Relaxed structures: Sn7ZnO8

The amount of N in Sn7ZnO8 was varied, by putting it in place of one O atom (site 6 of 6) in cells of 32 and 16 atoms. In each cell the atoms and the lattice relaxed.

Sn7ZnO8 (Pmm2), relaxed in PBE+D3(BJ) (Quantum ESPRESSO):
{"group": "Pmm2", "cell": {"a": 3.86, "b": 7.657, "c": 9.448}, "sites": [["O", "1c", 0.5, 0, 0.0111], ["O", "1c", 0.5, 0, 0.4986], ["O", "1d", 0.5, 0.5, 0.5075], ["O", "1d", 0.5, 0.5, 0.9999], ["O", "2g", 0, 0.2454, 0.0051], ["O", "2g", 0, 0.2517, 0.5006], ["Sn", "1a", 0, 0, 0.1308], ["Sn", "1a", 0, 0, 0.6229], ["Sn", "1b", 0, 0.5, 0.6276], ["Sn", "2h", 0.5, 0.2453, 0.8852], ["Sn", "2h", 0.5, 0.2521, 0.3799], ["Zn", "1b", 0, 0.5, 0.06]]}

N substituting for O (site 6 of 6) in Sn7ZnO8 (Pmm2), 6.25% N, relaxed in r2SCAN+D3(BJ) (VASP):
{"group": "Fmm2", "cell": {"a": 7.675, "b": 15.012, "c": 18.792}, "sites": [["N", "4a", 0, 0, 0.7539], ["O", "4a", 0, 0, 0.0003], ["O", "4a", 0, 0, 0.2493], ["O", "4a", 0, 0, 0.4991], ["O", "8c", 0, 0.2455, 0.7526], ["O", "8c", 0, 0.2497, 0.0066], ["O", "16e", 0.2415, 0.1279, 0.25], ["O", "16e", 0.2498, 0.1286, 0.5016], ["Sn", "8b", 0.25, 0.25, 0.0657], ["Sn", "8b", 0.25, 0.25, 0.3124], ["Sn", "8c", 0, 0.1216, 0.6919], ["Sn", "8c", 0, 0.1271, 0.1905], ["Sn", "8c", 0, 0.1279, 0.4418], ["Sn", "8c", 0, 0.1279, 0.9427], ["Sn", "8d", 0.2462, 0, 0.8117], ["Zn", "8d", 0.2494, 0, 0.5293]]}

N substituting for O (site 6 of 6) in Sn7ZnO8 (Pmm2), 6.25% N, relaxed in PBE+D3(BJ) (Quantum ESPRESSO):
{"group": "Fmm2", "cell": {"a": 7.765, "b": 15.181, "c": 18.72}, "sites": [["N", "4a", 0, 0, 0.7524], ["O", "4a", 0, 0, 0.0019], ["O", "4a", 0, 0, 0.2473], ["O", "4a", 0, 0, 0.501], ["O", "8c", 0, 0.2456, 0.7536], ["O", "8c", 0, 0.2497, 0.0064], ["O", "16e", 0.242, 0.128, 0.2496], ["O", "16e", 0.2499, 0.1278, 0.5021], ["Sn", "8b", 0.25, 0.25, 0.0664], ["Sn", "8b", 0.25, 0.25, 0.3131], ["Sn", "8c", 0, 0.1227, 0.691], ["Sn", "8c", 0, 0.1273, 0.4416], ["Sn", "8c", 0, 0.1275, 0.9425], ["Sn", "8c", 0, 0.1281, 0.1896], ["Sn", "8d", 0.2461, 0, 0.8111], ["Zn", "8d", 0.2495, 0, 0.5302]]}

N substituting for O (site 6 of 6) in Sn7ZnO8 (Pmm2), 12.5% N, relaxed in r2SCAN+D3(BJ) (VASP):
16
Lattice="3.7957 0 0 0 7.5864 0 0 0 9.2663" pbc="T T T"
O 1.898 3.793 0.021
O 1.898 0 0.091
O 0 1.846 0.058
O 0 5.741 0.058
Zn 0 3.793 0.575
Sn 0 0 1.234
Sn 1.898 1.878 3.54
Sn 1.898 5.708 3.54
O 0 1.805 4.643
N 1.898 3.793 4.581
O 0 5.781 4.643
O 1.898 0 4.716
Sn 0 3.793 5.697
Sn 0 0 5.826
Sn 1.898 1.867 8.188
Sn 1.898 5.719 8.188

N substituting for O (site 6 of 6) in Sn7ZnO8 (Pmm2), 12.5% N, relaxed in PBE+D3(BJ) (Quantum ESPRESSO):
16
Lattice="3.833 0 0 0 7.6844 0 0 0 9.2483" pbc="T T T"
O 1.917 3.842 0.039
O 1.917 0 0.086
O 0 1.882 0.073
O 0 5.802 0.073
Zn 0 3.842 0.584
Sn 0 0 1.244
Sn 1.917 1.892 3.517
Sn 1.917 5.792 3.517
N 1.917 3.842 4.543
O 0 1.831 4.63
O 0 5.853 4.63
O 1.917 0 4.714
Sn 0 3.842 5.676
Sn 0 0 5.826
Sn 1.917 1.897 8.169
Sn 1.917 5.788 8.169
